Relaxed structures: LaCo12B6

In LaCo12B6, every Co atom was replaced by Ni, Ru or Pt. Each began in the structure of LaCo12B6, and the atoms and the lattice relaxed within its symmetry.

LaCo12B6 (R-3m), spin-polarized, relaxed in PBEsol:
{"group": "R-3m", "cell": {"a": 9.342, "c": 7.352}, "sites": [["B", "18h", 0.0402, 0.5201, 0.2889], ["Co", "18g", 0, 0.3662, 0.5], ["Co", "18h", 0.0906, 0.1813, 0.3683], ["La", "3a", 0, 0, 0]]}

LaCo12B6 (R-3m), spin-polarized, relaxed in r2SCAN (doubtful):
{"group": "R-3m", "cell": {"a": 9.419, "c": 7.404}, "sites": [["B", "18h", 0.0398, 0.5199, 0.2912], ["Co", "18g", 0, 0.3658, 0.5], ["Co", "18h", 0.0919, 0.1839, 0.3705], ["La", "3a", 0, 0, 0]]}

LaCo12B6 (R-3m), spin-polarized, relaxed in HSE06 (doubtful):
{"group": "R-3m", "cell": {"a": 9.585, "c": 7.604}, "sites": [["B", "18h", 0.03, 0.515, 0.2888], ["Co", "18g", 0, 0.372, 0.5], ["Co", "18h", 0.0897, 0.1794, 0.365], ["La", "3a", 0, 0, 0]]}

LaNi12B6 (R-3m), relaxed in r2SCAN:
{"group": "R-3m", "cell": {"a": 9.514, "c": 7.354}, "sites": [["B", "18h", 0.0492, 0.5246, 0.2929], ["La", "3a", 0, 0, 0], ["Ni", "18g", 0, 0.3678, 0.5], ["Ni", "18h", 0.0905, 0.181, 0.369]]}

LaNi12B6 (R-3m), relaxed in HSE06:
{"group": "R-3m", "cell": {"a": 9.521, "c": 7.312}, "sites": [["B", "18h", 0.0519, 0.526, 0.2922], ["La", "3a", 0, 0, 0], ["Ni", "18g", 0, 0.3687, 0.5], ["Ni", "18h", 0.0907, 0.1815, 0.3685]]}

LaRu12B6 (R-3m), relaxed in HSE06:
{"group": "R-3m", "cell": {"a": 10.002, "c": 8.091}, "sites": [["B", "18h", 0.0325, 0.5162, 0.2796], ["La", "3a", 0, 0, 0], ["Ru", "18g", 0, 0.3674, 0.5], ["Ru", "18h", 0.0913, 0.1825, 0.3672]]}

LaPt12B6 (R-3m), unstable to distortion according to a learned potential, relaxed in r2SCAN:
{"group": "R-3m", "cell": {"a": 11.01, "c": 8.002}, "sites": [["B", "18h", 0.0972, 0.5486, 0.3377], ["La", "3a", 0, 0, 0], ["Pt", "18g", 0, 0.3761, 0.5], ["Pt", "18h", 0.0955, 0.1909, 0.3721]]}

LaPt12B6 (R-3m), unstable to distortion according to a learned potential, relaxed in HSE06:
{"group": "R-3m", "cell": {"a": 10.833, "c": 8.044}, "sites": [["B", "18h", 0.0849, 0.5424, 0.3266], ["La", "3a", 0, 0, 0], ["Pt", "18g", 0, 0.3736, 0.5], ["Pt", "18h", 0.0934, 0.1868, 0.3682]]}

LaPt12B6 (R-3m), held on the lattice of LaCo12B6, relaxed in PBEsol:
{"group": "R-3m", "cell": {"a": 9.342, "c": 7.352}, "sites": [["B", "18h", 0.0317, 0.5159, 0.2787], ["La", "3a", 0, 0, 0], ["Pt", "18g", 0, 0.3727, 0.5], ["Pt", "18h", 0.0862, 0.1723, 0.3523]]}

LaPt12B6 (R-3m), held on the lattice of LaCo12B6, relaxed in r2SCAN:
{"group": "R-3m", "cell": {"a": 9.419, "c": 7.404}, "sites": [["B", "18h", 0.0333, 0.5167, 0.2798], ["La", "3a", 0, 0, 0], ["Pt", "18g", 0, 0.3723, 0.5], ["Pt", "18h", 0.0862, 0.1725, 0.3526]]}

LaPt12B6 (R-3m), held on the lattice of LaCo12B6, relaxed in HSE06:
{"group": "R-3m", "cell": {"a": 9.462, "c": 7.599}, "sites": [["B", "18h", 0.0339, 0.5169, 0.2832], ["La", "3a", 0, 0, 0], ["Pt", "18g", 0, 0.3717, 0.5], ["Pt", "18h", 0.0863, 0.1727, 0.3541]]}
